Relaxed structures: Zn2GaAl3O8

A uniaxial stress strained Zn2GaAl3O8 along [001]. Positive strain is tensile. Indices refer to the conventional cell of the ordered crystal (Cm). On the hexagonal axes of the simpler crystal in which Al and Ga aren't told apart, [001] is of the type <10-10>. The atoms and the rest of the lattice relaxed, so that the only stress is the imposed one.

Zn2GaAl3O8 (Cm), relaxed in PBE (VASP):
{"group": "Cm", "cell": {"a": 17.349, "b": 3.118, "c": 5.402, "beta": 95.95}, "sites": [["Al", "2a", 0.0073, 0, 0.0031], ["Al", "2a", 0.0074, 0.5, 0.5021], ["Al", "2a", 0.1762, 0, 0.3933], ["Ga", "2a", 0.1782, 0.5, 0.8905], ["O", "2a", 0.0583, 0.5, 0.8516], ["O", "2a", 0.0607, 0, 0.3552], ["O", "2a", 0.1741, 0, 0.0674], ["O", "2a", 0.1742, 0.5, 0.5475], ["O", "2a", 0.2888, 0, 0.4314], ["O", "2a", 0.2938, 0.5, 0.9302], ["O", "2a", 0.4521, 0.5, 0.6489], ["O", "2a", 0.4528, 0, 0.1529], ["Zn", "2a", 0.3379, 0.5, 0.6084], ["Zn", "2a", 0.3382, 0, 0.1176]]}

Zn2GaAl3O8 (Cm), -1% uniaxial strain along [001], relaxed in PBE (VASP):
{"group": "Cm", "cell": {"a": 17.378, "b": 3.137, "c": 5.347, "beta": 96.14}, "sites": [["Al", "2a", 0.3239, 0.5, 0.6073], ["Al", "2a", 0.4926, 0, 0.4982], ["Al", "2a", 0.4927, 0.5, 0.9975], ["Ga", "2a", 0.3216, 0, 0.1101], ["O", "2a", 0.0473, 0.5, 0.8461], ["O", "2a", 0.0479, 0, 0.35], ["O", "2a", 0.2062, 0, 0.0667], ["O", "2a", 0.2114, 0.5, 0.5656], ["O", "2a", 0.3259, 0, 0.4559], ["O", "2a", 0.326, 0.5, 0.9358], ["O", "2a", 0.4393, 0.5, 0.6456], ["O", "2a", 0.4417, 0, 0.1489], ["Zn", "2a", 0.1616, 0.5, 0.8813], ["Zn", "2a", 0.162, 0, 0.391]]}

Zn2GaAl3O8 (Cm), -2% uniaxial strain along [001], relaxed in PBE (VASP):
{"group": "Cm", "cell": {"a": 17.404, "b": 3.156, "c": 5.293, "beta": 96.32}, "sites": [["Al", "2a", 0.0073, 0, 0.0021], ["Al", "2a", 0.0074, 0.5, 0.5016], ["Al", "2a", 0.176, 0, 0.392], ["Ga", "2a", 0.1786, 0.5, 0.8893], ["O", "2a", 0.0584, 0.5, 0.8508], ["O", "2a", 0.0607, 0, 0.3539], ["O", "2a", 0.174, 0, 0.0608], ["O", "2a", 0.174, 0.5, 0.5406], ["O", "2a", 0.2884, 0, 0.4376], ["O", "2a", 0.2938, 0.5, 0.9364], ["O", "2a", 0.452, 0.5, 0.6509], ["O", "2a", 0.4526, 0, 0.1547], ["Zn", "2a", 0.3381, 0.5, 0.6096], ["Zn", "2a", 0.3385, 0, 0.1198]]}

Zn2GaAl3O8 (Cm), -3% uniaxial strain along [001], relaxed in PBE (VASP):
{"group": "Cm", "cell": {"a": 17.428, "b": 3.176, "c": 5.24, "beta": 96.51}, "sites": [["Al", "2a", 0.0074, 0, 0.0018], ["Al", "2a", 0.0074, 0.5, 0.5014], ["Al", "2a", 0.176, 0, 0.3913], ["Ga", "2a", 0.1789, 0.5, 0.8886], ["O", "2a", 0.0584, 0.5, 0.8508], ["O", "2a", 0.0608, 0, 0.3536], ["O", "2a", 0.1739, 0, 0.0572], ["O", "2a", 0.1739, 0.5, 0.5368], ["O", "2a", 0.2882, 0, 0.441], ["O", "2a", 0.2938, 0.5, 0.9398], ["O", "2a", 0.4519, 0.5, 0.6516], ["O", "2a", 0.4525, 0, 0.1552], ["Zn", "2a", 0.3382, 0.5, 0.6101], ["Zn", "2a", 0.3387, 0, 0.1207]]}

Zn2GaAl3O8 (Cm), -3% uniaxial strain along [001], other dimensions held, relaxed in PBE (VASP):
{"group": "Cm", "cell": {"a": 17.344, "b": 3.118, "c": 5.239, "beta": 95.77}, "sites": [["Al", "2a", 0.0075, 0, 0.0037], ["Al", "2a", 0.0075, 0.5, 0.5034], ["Al", "2a", 0.1758, 0, 0.3918], ["Ga", "2a", 0.1792, 0.5, 0.8889], ["O", "2a", 0.0584, 0.5, 0.852], ["O", "2a", 0.0607, 0, 0.3549], ["O", "2a", 0.1736, 0.5, 0.5405], ["O", "2a", 0.1736, 0, 0.0605], ["O", "2a", 0.2878, 0, 0.4361], ["O", "2a", 0.2938, 0.5, 0.9346], ["O", "2a", 0.4518, 0.5, 0.6527], ["O", "2a", 0.4525, 0, 0.1567], ["Zn", "2a", 0.3387, 0.5, 0.6064], ["Zn", "2a", 0.3392, 0, 0.1179]]}
